La2TiZnBiAsO2 (I212121)

This crystal was modelled from La2TiZnSb2O2 (P-4m2) by replacing Sb by As, then replacing 50% of the As by Bi in an ordered pattern.

Structure relaxed by r2SCAN in our DFT code. Also run on that structure: the hybrid HSE06 (our DFT code). Relaxed separately: PBEsol (our DFT code) and the machine-learned potential SevenNet-l3i5.

Computing times, on virtual CPUs of a shared AMD EPYC server
Method | k-points | One run
r2SCAN (our DFT code) | 6×6×6 | 2.4 min on 2 CPUs
r2SCAN (VASP) | 6×6×6 | not given
PBEsol (our DFT code) | 6×6×6 | 2.7 min on 1 CPU
r2SCAN+D3(BJ) (our DFT code) | 6×6×6 | 2.6 min on 1 CPU
HSE06 (our DFT code) | 6×6×6 | 2 min on 16 CPUs
HSEsol (our DFT code) | 6×6×6 | 1.8 min on 16 CPUs
SevenNet-l3i5 | n/a | under 1 s on 1 CPU
PBEsol+DMFT (w2dynamics) | 6×6×6 | not given
One run is the wall time to compute the 16-atom cell from scratch, at fixed geometry with those k-points, plus any analysis of its bands, orbitals and charges, which differs between methods. DMFT's k-points and times are for primitive cells, which can have fewer atoms, and one run covers its bands and all the iterations of its loop.

HSE06 tends to make a metal's bands too wide and its moments too large, so a GGA is often nearer to measurement. The density of states is a broadened average over interpolated bands, and can be 20% or more from the value at the Fermi level itself.

Property | Method and value
Formation energy (eV/atom) | r2SCAN gives −1.962, PBEsol gives −1.803, SevenNet-l3i5 gives −1.774
Volume per atom (Å³) | r2SCAN gives 20.88, PBEsol gives 20.14, SevenNet-l3i5 gives 21.50
Density of states within 0.4 eV of E_F (states/eV per atom) | r2SCAN gives 0.54, HSE06 gives 0.38, PBEsol gives 0.57

It has no band gap in r2SCAN. It has none in HSE06 or HSEsol either. Dynamical mean-field theory (PBEsol+DMFT in w2dynamics; U = 4.6 eV and J = 0.57 eV on Ti d; a static U of 2 eV on As p and 8 eV on O p; no 4f states) describes the paramagnet at 600 K. Such results depend on U and J, and some true Mott insulators stay metals. The paramagnet is a Fermi liquid. It has a mass enhancement of 1.4 and no large unscreened d moment.

Its r2SCAN energy of mixing from La2TiZnAs2O2 and La2TiZnBi2O2 in the P-4m2 structure is +18 meV/atom.

The crystal is orthorhombic (I212121). Its primitive cell in POSCAR format:
La2TiZnBiAsO2
1.0
-4.1946 0 -4.1946
-4.1616 0 4.1616
4.1781 9.5668 0.0165
O Ti Zn Bi As La
4 2 2 2 2 4
Direct
0.25 0.7497 0.5
0.75 0.2503 0.5
0.25 0.2514 0.5
0.75 0.7486 0.5
0.0275 0 0
0.4725 0.5 0
0.0083 0.5 0
0.4917 0 0
0.6584 0.1584 0.8169
0.8416 0.8416 0.1831
0.1658 0.6658 0.8316
0.3342 0.3342 0.1684
0.4385 0.9385 0.377
0.9388 0.4388 0.3775
0.0615 0.0615 0.623
0.5612 0.5612 0.6225